Relaxed structures: YCu2Zn

One point defect at a time was put into YCu2Zn: Cu vacancy (9-fold site); Y-on-Cu antisite (9-fold site). The perfect cell has 32 atoms. Its lattice was held, and the atoms relaxed.

YCu2Zn (Pnma), relaxed in r2SCAN:
{"group": "Pnma", "cell": {"a": 6.892, "b": 4.111, "c": 9.358}, "sites": [["Cu", "4c", 0.0754, 0.25, 0.8781], ["Cu", "4c", 0.2341, 0.75, 0.9698], ["Y", "4c", 0.2202, 0.25, 0.1804], ["Zn", "4c", 0.0497, 0.75, 0.3976]]}

YCu2Zn (Pnma), relaxed in PBEsol:
{"group": "Pnma", "cell": {"a": 6.814, "b": 4.09, "c": 9.285}, "sites": [["Cu", "4c", 0.0737, 0.25, 0.877], ["Cu", "4c", 0.2344, 0.75, 0.9698], ["Y", "4c", 0.2221, 0.25, 0.1796], ["Zn", "4c", 0.0508, 0.75, 0.3954]]}

YCu2Zn (Pnma), relaxed in r2SCAN+D3(BJ):
{"group": "Pnma", "cell": {"a": 6.835, "b": 4.085, "c": 9.288}, "sites": [["Cu", "4c", 0.0742, 0.25, 0.8781], ["Cu", "4c", 0.2346, 0.75, 0.9699], ["Y", "4c", 0.2218, 0.25, 0.1806], ["Zn", "4c", 0.0502, 0.75, 0.397]]}

A neutral Cu vacancy (9-fold site) in YCu2Zn (Pnma), 32-atom cell, relaxed in r2SCAN:
31
Lattice="-6.8916 4.1113 0 6.8916 4.1113 0 0 -4.1113 -9.3577" pbc="T T T"
Cu 1.597 -1.03 -9.081
Cu 1.597 3.085 -9.081
Zn 3.085 1.028 -8.465
Zn -3.769 1.028 -8.369
Cu 0.599 -3.083 -8.155
Cu 0.468 1.028 -8.237
Y -1.523 -1.083 -7.725
Y -1.523 3.139 -7.725
Y 1.931 -1 -6.371
Y 1.931 3.056 -6.371
Cu 3.999 1.028 -5.892
Cu -2.958 1.028 -5.723
Zn -0.36 5.139 -5.682
Zn -0.356 1.028 -5.604
Cu -1.82 -1.003 -4.964
Cu -1.82 3.059 -4.964
Cu 1.9 1.028 -4.393
Cu 1.758 5.139 -4.41
Zn 0.348 -0.983 -3.715
Zn 0.348 3.039 -3.715
Cu -3.945 3.029 -3.55
Cu 2.947 3.138 -3.55
Y -1.932 5.139 -3.04
Y -1.884 1.028 -2.794
Y 1.554 1.028 -1.681
Y 1.501 5.139 -1.692
Cu -0.522 3.096 -1.135
Cu -0.522 7.182 -1.135
Zn -3.119 3.104 -0.961
Zn 3.773 3.063 -0.961
Cu -1.652 5.139 -0.304

A neutral Cu vacancy (9-fold site) in YCu2Zn (Pnma), 32-atom cell, relaxed in PBEsol:
31
Lattice="-6.8142 4.0904 0 6.8142 4.0904 0 0 -4.0904 -9.2855" pbc="T T T"
Cu 1.59 -1.022 -9.012
Cu 1.59 3.068 -9.012
Zn 3.053 1.023 -8.382
Zn -3.732 1.023 -8.291
Cu 0.551 -3.068 -8.137
Cu 0.464 1.023 -8.144
Y -1.519 -1.072 -7.663
Y -1.519 3.118 -7.663
Y 1.896 -1.007 -6.318
Y 1.896 3.052 -6.318
Cu 3.94 1.023 -5.851
Cu -2.932 1.023 -5.702
Zn -0.362 5.113 -5.655
Zn -0.356 1.023 -5.579
Cu -1.801 -1.001 -4.923
Cu -1.801 3.046 -4.923
Cu 1.876 1.023 -4.37
Cu 1.74 5.113 -4.369
Zn 0.349 -0.978 -3.669
Zn 0.349 3.023 -3.669
Cu -3.894 3.016 -3.509
Cu 2.92 3.119 -3.509
Y -1.896 5.113 -3.018
Y -1.86 1.023 -2.79
Y 1.556 1.023 -1.674
Y 1.476 5.113 -1.666
Cu -0.508 3.05 -1.118
Cu -0.508 7.176 -1.118
Zn -3.072 3.085 -0.97
Zn 3.742 3.051 -0.97
Cu -1.617 5.113 -0.301

A neutral Cu vacancy (9-fold site) in YCu2Zn (Pnma), 32-atom cell, relaxed in r2SCAN+D3(BJ):
31
Lattice="-6.8353 4.0848 0 6.8353 4.0848 0 0 -4.0848 -9.2876" pbc="T T T"
Cu 1.599 -1.021 -9.013
Cu 1.599 3.064 -9.013
Zn 3.067 1.021 -8.402
Zn -3.746 1.021 -8.297
Cu 0.457 1.021 -8.173
Cu 0.556 -3.064 -8.141
Y -1.528 -1.072 -7.662
Y -1.528 3.114 -7.662
Y 1.899 -0.998 -6.328
Y 1.899 3.04 -6.328
Cu 3.954 1.021 -5.846
Cu -2.947 1.021 -5.672
Zn -0.363 5.106 -5.653
Zn -0.357 1.021 -5.564
Cu -1.801 -0.996 -4.924
Cu -1.801 3.039 -4.924
Cu 1.884 1.021 -4.366
Cu 1.732 5.106 -4.375
Zn 0.348 -0.972 -3.68
Zn 0.348 3.015 -3.68
Cu -3.902 3.005 -3.527
Cu 2.933 3.122 -3.527
Y -1.9 5.106 -3.016
Y -1.856 1.021 -2.757
Y 1.564 1.021 -1.676
Y 1.489 5.106 -1.679
Cu -0.506 3.058 -1.107
Cu -0.506 7.154 -1.107
Zn 3.751 3.048 -0.96
Zn -3.084 3.079 -0.96
Cu -1.639 5.106 -0.306

A neutral Y-on-Cu antisite (9-fold site) in YCu2Zn (Pnma), 32-atom cell, relaxed in r2SCAN:
32
Lattice="-6.8916 4.1113 0 6.8916 4.1113 0 0 -4.1113 -9.3577" pbc="T T T"
Cu 1.392 -1.133 -9.102
Cu 1.392 3.189 -9.102
Zn -3.784 1.028 -8.493
Zn 3.098 1.028 -8.487
Cu 0.556 1.028 -8.219
Cu -6.027 1.028 -7.613
Y -1.535 -0.779 -7.519
Y -1.535 2.835 -7.519
Y 1.999 -0.898 -6.372
Y 1.999 2.954 -6.372
Cu 4.067 1.028 -6.027
Cu -3.018 1.028 -5.744
Zn -0.415 5.139 -5.6
Zn -0.328 1.028 -5.496
Cu -1.903 -1.017 -4.918
Cu -1.903 3.072 -4.918
Cu 1.749 5.139 -4.481
Cu 1.92 1.028 -4.43
Zn 0.315 -1.028 -3.8
Zn 0.315 3.084 -3.8
Cu -4.027 3.024 -3.545
Cu 2.865 3.143 -3.545
Y -2.061 5.139 -3.099
Y -2 1.028 -3
Y 1.622 1.028 -1.828
Y 1.534 5.139 -1.703
Cu -0.575 3.243 -1.419
Cu -0.575 7.035 -1.419
Zn -3.156 3.07 -0.887
Zn 3.735 3.097 -0.887
Cu -1.611 5.139 -0.354
Y -0.996 1.028 -0.026

A neutral Y-on-Cu antisite (9-fold site) in YCu2Zn (Pnma), 32-atom cell, relaxed in PBEsol:
32
Lattice="-6.8142 4.0904 0 6.8142 4.0904 0 0 -4.0904 -9.2855" pbc="T T T"
Cu 1.374 -1.123 -9.033
Cu 1.374 3.168 -9.033
Zn -3.734 1.023 -8.413
Zn 3.057 1.023 -8.409
Cu 0.544 1.023 -8.121
Cu -5.979 1.023 -7.563
Y -1.513 -0.803 -7.472
Y -1.513 2.848 -7.472
Y 1.977 -0.903 -6.319
Y 1.977 2.948 -6.319
Cu 4.005 1.023 -5.972
Cu -2.969 1.023 -5.745
Zn -0.326 1.023 -5.488
Zn -0.41 5.113 -5.538
Cu -1.89 -1.015 -4.882
Cu -1.89 3.06 -4.882
Cu 1.904 1.023 -4.399
Cu 1.755 5.113 -4.44
Zn 0.316 -1.022 -3.769
Zn 0.316 3.067 -3.769
Cu -3.977 3.016 -3.485
Cu 2.837 3.119 -3.485
Y -2.035 5.113 -3.057
Y -1.977 1.023 -2.998
Y 1.592 1.023 -1.807
Y 1.518 5.113 -1.683
Cu -0.568 3.219 -1.418
Cu -0.568 7.007 -1.418
Zn -3.123 3.059 -0.895
Zn 3.691 3.077 -0.895
Cu -1.573 5.113 -0.333
Y -1.008 1.023 -0.053

A neutral Y-on-Cu antisite (9-fold site) in YCu2Zn (Pnma), 32-atom cell, relaxed in r2SCAN+D3(BJ):
32
Lattice="-6.8353 4.0848 0 6.8353 4.0848 0 0 -4.0848 -9.2876" pbc="T T T"
Cu 1.387 -1.121 -9.034
Cu 1.387 3.164 -9.034
Zn -3.749 1.021 -8.424
Zn 3.072 1.021 -8.425
Cu 0.544 1.021 -8.151
Cu -5.977 1.021 -7.551
Y -1.527 -0.788 -7.47
Y -1.527 2.83 -7.47
Y 1.979 -0.89 -6.325
Y 1.979 2.932 -6.325
Cu 4.024 1.021 -5.98
Cu -2.996 1.021 -5.716
Zn -0.414 5.106 -5.551
Zn -0.331 1.021 -5.469
Cu -1.888 -1.009 -4.884
Cu -1.888 3.052 -4.884
Cu 1.898 1.021 -4.393
Cu 1.737 5.106 -4.449
Zn 0.313 -1.02 -3.771
Zn 0.313 3.062 -3.771
Cu -3.989 3.005 -3.509
Cu 2.847 3.123 -3.509
Y -2.045 5.106 -3.07
Y -1.977 1.021 -2.974
Y 1.61 1.021 -1.807
Y 1.526 5.106 -1.695
Cu -0.566 3.222 -1.408
Cu -0.566 6.99 -1.408
Zn -3.131 3.048 -0.884
Zn 3.704 3.079 -0.884
Cu -1.596 5.106 -0.349
Y -0.989 1.021 -0.025
